Relaxed structures: Al2GeO5

Films of Al2GeO5 with (001) faces were cut to different thicknesses. Each has the bulk's composition, and bare surfaces. Indices refer to the conventional cell of the ordered crystal (Cmcm). The in-plane lattice was held at the bulk's, and all atoms relaxed.

Al2GeO5 (Cmcm), relaxed in HSE06 (VASP):
{"group": "Cmcm", "cell": {"a": 3.572, "b": 9.336, "c": 9.43}, "sites": [["Al", "8f", 0, 0.137, 0.5615], ["Ge", "4c", 0, 0.1829, 0.25], ["O", "4c", 0, 0.2471, 0.75], ["O", "8f", 0, 0.0496, 0.1145], ["O", "8f", 0, 0.3114, 0.0786]]}

The (001) surface of Al2GeO5 (Cmcm), 4.7 Å film, relaxed in HSE06 (VASP):
8
Lattice="4.998 0.0075 0 -1.2811 3.3339 0 0 0 16.5526" pbc="T T F"
O 0.927 2.269 6.703
Al 1.155 0.444 6.807
O 3.298 3.18 6.942
O 2.228 0.856 8.276
Ge 2.249 2.777 8.276
O 3.298 3.18 9.611
Al 1.155 0.444 9.745
O 0.927 2.269 9.849

The (001) surface of Al2GeO5 (Cmcm), 4.7 Å film, relaxed in PBEsol (VASP):
8
Lattice="5.0208 -0.0002 0 -1.2921 3.3625 0 0 0 16.5526" pbc="T T F"
O 0.924 2.284 6.711
Al 1.162 0.447 6.812
O 3.304 3.199 6.921
O 2.244 0.862 8.276
Ge 2.26 2.798 8.276
O 3.304 3.199 9.631
Al 1.162 0.447 9.74
O 0.924 2.284 9.841

The (001) surface of Al2GeO5 (Cmcm), 4.7 Å film, relaxed in r2SCAN (VASP):
8
Lattice="5.0004 0.003 0 -1.2846 3.3432 0 0 0 16.5526" pbc="T T F"
O 0.922 2.273 6.701
Al 1.16 0.446 6.804
O 3.299 3.186 6.935
O 2.225 0.855 8.276
Ge 2.246 2.782 8.276
O 3.299 3.186 9.617
Al 1.16 0.446 9.748
O 0.922 2.273 9.852

The (001) surface of Al2GeO5 (Cmcm), 9.4 Å film, relaxed in HSE06 (VASP):
16
Lattice="4.998 0.0075 0 -1.2811 3.3339 0 0 0 21.2742" pbc="T T F"
O 2.505 2.876 6.828
O -0.031 1.901 7.391
Al 0.193 0.074 7.643
Ge 1.483 2.483 8.122
O 1.861 0.715 8.457
O 3.367 3.207 9.41
O 0.975 2.288 10.028
Al 1.189 0.457 10.289
Al 2.528 2.885 10.986
O 2.742 1.054 11.246
O 0.349 0.134 11.864
O 1.856 2.626 12.817
Ge 2.234 0.858 13.152
Al 3.524 3.267 13.631
O 3.748 1.44 13.884
O 1.212 0.466 14.446

The (001) surface of Al2GeO5 (Cmcm), 9.4 Å film, relaxed in PBEsol (VASP):
16
Lattice="5.0208 -0.0002 0 -1.2921 3.3625 0 0 0 21.2742" pbc="T T F"
O 2.528 2.901 6.8
O -0.02 1.922 7.381
Al 0.211 0.081 7.635
Ge 1.51 2.51 8.117
O 1.873 0.72 8.459
O 3.374 3.226 9.402
O 0.967 2.301 10.038
Al 1.197 0.46 10.287
Al 2.531 2.902 10.988
O 2.761 1.061 11.236
O 0.354 0.136 11.872
O 1.855 2.642 12.815
Ge 2.218 0.852 13.157
Al 3.518 3.281 13.639
O 3.749 1.441 13.894
O 1.201 0.462 14.475

The (001) surface of Al2GeO5 (Cmcm), 9.4 Å film, relaxed in r2SCAN (VASP):
16
Lattice="5.0004 0.003 0 -1.2846 3.3432 0 0 0 21.2742" pbc="T T F"
O 2.521 2.887 6.814
O -0.015 1.913 7.394
Al 0.214 0.082 7.634
Ge 1.511 2.499 8.132
O 1.872 0.719 8.468
O 3.361 3.21 9.403
O 0.963 2.288 10.044
Al 1.192 0.458 10.287
Al 2.524 2.888 10.987
O 2.753 1.058 11.23
O 0.354 0.136 11.872
O 1.844 2.627 12.806
Ge 2.205 0.847 13.142
Al 3.502 3.264 13.64
O 3.731 1.433 13.881
O 1.195 0.459 14.46

The (001) surface of Al2GeO5 (Cmcm), 14.2 Å film, relaxed in HSE06 (VASP):
24
Lattice="4.998 0.0075 0 -1.2811 3.3339 0 0 0 25.9958" pbc="T T F"
O 2.929 3.039 6.77
O 0.462 2.091 7.361
Al 0.661 0.254 7.491
Ge 2.006 2.684 8.171
O 2.235 0.859 8.469
O 3.557 3.28 9.33
O 1.24 2.39 10.054
Al 1.422 0.547 10.163
Al 2.711 2.955 11.141
O 2.933 1.127 11.391
O 0.589 0.226 11.718
Ge 1.778 0.683 12.998
O 1.704 2.568 12.998
O 0.589 0.226 14.278
O 2.933 1.127 14.605
Al 2.711 2.955 14.855
Al 1.422 0.547 15.833
O 1.24 2.39 15.942
O 3.557 3.28 16.665
O 2.235 0.859 17.527
Ge 2.006 2.684 17.825
Al 0.661 0.254 18.504
O 0.462 2.091 18.635
O 2.929 3.039 19.226

The (001) surface of Al2GeO5 (Cmcm), 14.2 Å film, relaxed in PBEsol (VASP):
24
Lattice="5.0208 -0.0002 0 -1.2921 3.3625 0 0 0 25.9958" pbc="T T F"
O 2.937 3.058 6.743
O 0.456 2.105 7.352
Al 0.663 0.255 7.485
Ge 2.014 2.704 8.162
O 2.237 0.859 8.462
O 3.566 3.3 9.328
O 1.235 2.404 10.055
Al 1.431 0.55 10.156
Al 2.715 2.973 11.146
O 2.947 1.133 11.381
O 0.591 0.227 11.716
Ge 1.792 0.689 12.998
O 1.738 2.597 12.998
O 0.591 0.227 14.28
O 2.947 1.133 14.615
Al 2.715 2.973 14.85
Al 1.431 0.55 15.84
O 1.235 2.404 15.941
O 3.566 3.3 16.668
O 2.237 0.859 17.534
Ge 2.014 2.704 17.833
Al 0.663 0.255 18.511
O 0.456 2.105 18.644
O 2.937 3.058 19.252

The (001) surface of Al2GeO5 (Cmcm), 14.2 Å film, relaxed in r2SCAN (VASP):
24
Lattice="5.0004 0.003 0 -1.2846 3.3432 0 0 0 25.9958" pbc="T T F"
O 2.924 3.042 6.758
O 0.45 2.091 7.36
Al 0.658 0.253 7.49
Ge 2.004 2.689 8.171
O 2.23 0.857 8.469
O 3.556 3.285 9.331
O 1.232 2.392 10.06
Al 1.426 0.548 10.162
Al 2.711 2.96 11.142
O 2.941 1.13 11.381
O 0.59 0.227 11.718
Ge 1.788 0.687 12.998
O 1.723 2.581 12.998
O 0.59 0.227 14.278
O 2.941 1.13 14.615
Al 2.711 2.96 14.853
Al 1.426 0.548 15.834
O 1.232 2.392 15.936
O 3.556 3.285 16.665
O 2.23 0.857 17.526
Ge 2.004 2.689 17.825
Al 0.658 0.253 18.506
O 0.45 2.091 18.636
O 2.924 3.042 19.238
